Relaxed structures: LaYCu2Sb4

In LaYCu2Sb4, one La atom in 4 was replaced by Zr, Ba or Ce. All runs used one cell of 32 atoms, in which the atoms and the lattice relaxed.

Zr substituting for La in LaYCu2Sb4 (P4mm), 1 in 4, relaxed in PBEsol:
{"group": "I4mm", "cell": {"a": 8.551, "c": 19.631}, "sites": [["Cu", "8d", 0, 0.2397, 0.2459], ["Cu", "8d", 0, 0.2604, 0.7501], ["La", "2a", 0, 0, 0.8732], ["La", "4b", 0, 0.5, 0.3761], ["Sb", "2a", 0, 0, 0.1621], ["Sb", "2a", 0, 0, 0.6787], ["Sb", "4b", 0, 0.5, 0.1688], ["Sb", "8c", 0.2416, 0.2416, 0.3277], ["Sb", "8d", 0, 0.2453, 0.5012], ["Sb", "8d", 0, 0.2485, 0.0033], ["Y", "8c", 0.2485, 0.2485, 0.6258], ["Zr", "2a", 0, 0, 0.3803]]}

Ba substituting for La in LaYCu2Sb4 (P4mm), 1 in 4, relaxed in PBEsol:
{"group": "I4mm", "cell": {"a": 8.624, "c": 20.052}, "sites": [["Ba", "2a", 0, 0, 0.3763], ["Cu", "8d", 0, 0.2433, 0.7444], ["Cu", "8d", 0, 0.253, 0.2467], ["La", "2a", 0, 0, 0.8762], ["La", "4b", 0, 0.5, 0.3755], ["Sb", "2a", 0, 0, 0.1725], ["Sb", "2a", 0, 0, 0.6654], ["Sb", "4b", 0, 0.5, 0.1709], ["Sb", "8c", 0.2465, 0.2465, 0.8203], ["Sb", "8d", 0, 0.2504, 0.0062], ["Sb", "8d", 0, 0.2531, 0.5081], ["Y", "8c", 0.2485, 0.2485, 0.1286]]}
